Relaxed structures: Zr2NiAs2

The amount of Sc in Zr2NiAs2 was varied, by putting it in place of one Zr atom in cells of 30 and 10 atoms. In each cell the atoms and the lattice relaxed.

Zr2NiAs2 (P63/mmc), relaxed in PBEsol (Quantum ESPRESSO):
{"group": "P6_3/mmc", "cell": {"a": 3.906, "c": 12.941}, "sites": [["As", "2a", 0, 0, 0], ["As", "2c", "1/3", "2/3", 0.25], ["Ni", "2b", 0, 0, 0.25], ["Zr", "4f", "1/3", "2/3", 0.6119]]}

Sc substituting for Zr in Zr2NiAs2 (P63/mmc), 8.33% Sc, relaxed in PBEsol (Quantum ESPRESSO):
{"group": "P31m", "cell": {"a": 6.774, "c": 12.917}, "sites": [["As", "1a", 0, 0, 0.2503], ["As", "2b", "1/3", "2/3", 0.2505], ["As", "3c", 0, 0.3317, 0.749], ["As", "3c", 0, 0.6662, 0.9997], ["As", "3c", 0, 0.6689, 0.5009], ["Ni", "3c", 0, 0.6653, 0.7518], ["Ni", "3c", 0, 0.6666, 0.2484], ["Sc", "1a", 0, 0, 0.6132], ["Zr", "1a", 0, 0, 0.8889], ["Zr", "2b", "1/3", "2/3", 0.6117], ["Zr", "2b", "1/3", "2/3", 0.8878], ["Zr", "3c", 0, 0.3328, 0.1116], ["Zr", "3c", 0, 0.3342, 0.3878]]}

Sc substituting for Zr in Zr2NiAs2 (P63/mmc), 25% Sc, relaxed in PBEsol (Quantum ESPRESSO):
10
Lattice="3.9147 0 0 -1.9573 3.3902 0 0 0 12.9157" pbc="T T T"
As 0 0 0.014
Zr 1.957 1.13 1.457
Ni 0 0 3.086
As 0 2.26 3.266
Sc 1.957 1.13 4.995
As 0 0 6.433
Zr 0 2.26 7.932
As 1.957 1.13 9.678
Ni 0 0 9.771
Zr 0 2.26 11.489
